Relaxed structures: YVO4

In YVO4, every O atom was replaced by S or Se. Each began in the structure of YVO4, and the atoms and the lattice relaxed within its symmetry.

YVO4 (I41/a), relaxed in PBEsol+U (Quantum ESPRESSO):
{"group": "I4_1/a", "origin": 2, "cell": {"a": 5.014, "c": 11.122}, "sites": [["O", "16f", 0.1474, 0.4957, 0.7937], ["V", "4a", 0, 0.25, 0.125], ["Y", "4b", 0, 0.25, 0.625]]}

YVO4 (I41/a), relaxed in PBE0-1/3+SOC (our DFT code):
{"group": "I4_1/a", "origin": 2, "cell": {"a": 5.0, "c": 11.176}, "sites": [["O", "16f", 0.1424, 0.4974, 0.2953], ["V", "4b", 0, 0.25, 0.625], ["Y", "4a", 0, 0.25, 0.125]]}

YVO4 (I41/a), relaxed in AM05 (SIESTA):
{"group": "I4_1/a", "origin": 2, "cell": {"a": 5.016, "c": 11.163}, "sites": [["O", "16f", 0.1456, 0.4955, 0.2939], ["V", "4b", 0, 0.25, 0.625], ["Y", "4a", 0, 0.25, 0.125]]}

YVS4 (I41/a), relaxed in PBEsol+U (Quantum ESPRESSO):
{"group": "I4_1/a", "origin": 2, "cell": {"a": 6.043, "c": 13.79}, "sites": [["S", "16f", 0.1457, 0.48, 0.2939], ["V", "4b", 0, 0.25, 0.625], ["Y", "4a", 0, 0.25, 0.125]]}

YVS4 (I41/a), relaxed in PBE0-1/3+SOC (our DFT code):
{"group": "I4_1/a", "origin": 2, "cell": {"a": 6.056, "c": 14.037}, "sites": [["S", "16f", 0.1421, 0.4837, 0.2963], ["V", "4b", 0, 0.25, 0.625], ["Y", "4a", 0, 0.25, 0.125]]}

YVSe4 (I41/a), relaxed in PBEsol+U (Quantum ESPRESSO):
{"group": "I4_1/a", "origin": 2, "cell": {"a": 6.345, "c": 14.448}, "sites": [["Se", "16f", 0.1472, 0.4766, 0.2933], ["V", "4b", 0, 0.25, 0.625], ["Y", "4a", 0, 0.25, 0.125]]}

YVSe4 (I41/a), relaxed in PBE0-1/3+SOC (our DFT code):
{"group": "I4_1/a", "origin": 2, "cell": {"a": 6.362, "c": 14.711}, "sites": [["Se", "16f", 0.1434, 0.4801, 0.2961], ["V", "4b", 0, 0.25, 0.625], ["Y", "4a", 0, 0.25, 0.125]]}

YVSe4 (I41/a), relaxed in AM05 (SIESTA):
{"group": "I4_1/a", "origin": 2, "cell": {"a": 6.377, "c": 14.437}, "sites": [["Se", "16f", 0.1459, 0.4761, 0.2945], ["V", "4b", 0, 0.25, 0.625], ["Y", "4a", 0, 0.25, 0.125]]}
